Relaxed structures: PtPdGeSi

Films of PtPdGeSi with (010) faces were cut to different thicknesses. Each has the bulk's composition, and bare surfaces. Indices refer to the conventional cell of the ordered crystal (P21/m). The in-plane lattice was held at the bulk's, and all atoms relaxed.

PtPdGeSi (P21/m), relaxed in PBEsol (Quantum ESPRESSO):
{"group": "P2_1/m", "cell": {"a": 5.655, "b": 3.577, "c": 6.071, "beta": 90.35}, "sites": [["Ge", "2e", 0.3173, 0.75, 0.9165], ["Pd", "2e", 0.4936, 0.75, 0.3206], ["Pt", "2e", 0.0011, 0.75, 0.2053], ["Si", "2e", 0.1806, 0.25, 0.4207]]}

The (010) surface of PtPdGeSi (P21/m), 3.6 Å film, relaxed in PBEsol (Quantum ESPRESSO):
8
Lattice="6.0709 0.0006 0 -0.0352 5.6546 0 0 0 14.7894" pbc="T T F"
Ge 6.041 4.27 5.915
Si 3.029 1.385 6.297
Pt 4.608 0.003 7.391
Pd 1.462 2.825 7.386
Pd 4.574 2.83 7.404
Pt 1.428 5.652 7.399
Si 3.007 4.27 8.493
Ge -0.005 1.386 8.874

The (010) surface of PtPdGeSi (P21/m), 5.4 Å film, relaxed in PBEsol (Quantum ESPRESSO):
12
Lattice="6.0709 0.0006 0 -0.0352 5.6546 0 0 0 16.5789" pbc="T T F"
Ge 0.375 3.868 6.479
Pd 4.128 2.888 6.64
Pt 4.813 0.04 6.716
Si 2.677 1.008 6.653
Ge 5.599 1.797 8.289
Pd 1.849 2.79 8.289
Si 3.458 4.549 8.289
Pt 1.213 5.618 8.289
Pt 4.813 0.04 9.863
Si 2.677 1.008 9.926
Pd 4.128 2.888 9.939
Ge 0.375 3.868 10.1

The (010) surface of PtPdGeSi (P21/m), 7.2 Å film, relaxed in PBEsol (Quantum ESPRESSO):
16
Lattice="6.0709 0.0006 0 -0.0352 5.6546 0 0 0 18.3683" pbc="T T F"
Ge 0.437 3.816 6.393
Si 2.735 1.012 6.637
Pt 4.859 0.015 6.723
Pd 4.169 2.898 6.689
Pt 1.255 5.62 8.191
Ge 5.614 1.76 8.295
Pd 1.892 2.794 8.304
Si 3.509 4.599 8.332
Si 2.527 1.056 10.036
Pd 4.144 2.861 10.064
Ge 0.421 3.895 10.073
Pt 4.781 0.035 10.177
Pt 1.176 5.64 11.646
Pd 1.866 2.757 11.679
Si 3.301 4.643 11.731
Ge 5.599 1.839 11.976
